Relaxed structures: SnGeSTe

A uniaxial stress strained SnGeSTe along [010]. Positive strain is tensile. Indices refer to the conventional cell of the ordered crystal (Cm). The atoms and the rest of the lattice relaxed, so that the only stress is the imposed one.

SnGeSTe (Cm), relaxed in PBE (Quantum ESPRESSO):
{"group": "Cm", "cell": {"a": 7.602, "b": 4.187, "c": 7.19, "beta": 107.99}, "sites": [["Ge", "2a", 0.012, 0, 0.9805], ["S", "2a", 0.2043, 0, 0.7468], ["Sn", "2a", 0.0087, 0.5, 0.5305], ["Te", "2a", 0.212, 0.5, 0.2212]]}

SnGeSTe (Cm), -1% uniaxial strain along [010], relaxed in PBE (Quantum ESPRESSO):
{"group": "Cm", "cell": {"a": 7.605, "b": 4.145, "c": 7.218, "beta": 107.57}, "sites": [["Ge", "2a", 0.0113, 0, 0.9817], ["S", "2a", 0.2047, 0, 0.7458], ["Sn", "2a", 0.0089, 0.5, 0.5312], ["Te", "2a", 0.2121, 0.5, 0.2202]]}

SnGeSTe (Cm), -2% uniaxial strain along [010], relaxed in PBE (Quantum ESPRESSO):
{"group": "Cm", "cell": {"a": 7.606, "b": 4.103, "c": 7.247, "beta": 107.13}, "sites": [["Ge", "2a", 0.0105, 0, 0.9829], ["S", "2a", 0.2052, 0, 0.7448], ["Sn", "2a", 0.009, 0.5, 0.532], ["Te", "2a", 0.2123, 0.5, 0.2192]]}

SnGeSTe (Cm), -3% uniaxial strain along [010], relaxed in PBE (Quantum ESPRESSO):
{"group": "Cm", "cell": {"a": 7.602, "b": 4.062, "c": 7.283, "beta": 106.61}, "sites": [["Ge", "2a", 0.0095, 0, 0.9847], ["S", "2a", 0.2058, 0, 0.7433], ["Sn", "2a", 0.0092, 0.5, 0.5332], ["Te", "2a", 0.2125, 0.5, 0.2178]]}

SnGeSTe (Cm), -3% uniaxial strain along [010], other dimensions held, relaxed in PBE (Quantum ESPRESSO):
{"group": "Cm", "cell": {"a": 7.6, "b": 4.062, "c": 7.193, "beta": 107.99}, "sites": [["Ge", "2a", 0.0072, 0, 0.9792], ["S", "2a", 0.2081, 0, 0.7487], ["Sn", "2a", 0.0091, 0.5, 0.5303], ["Te", "2a", 0.2126, 0.5, 0.2209]]}
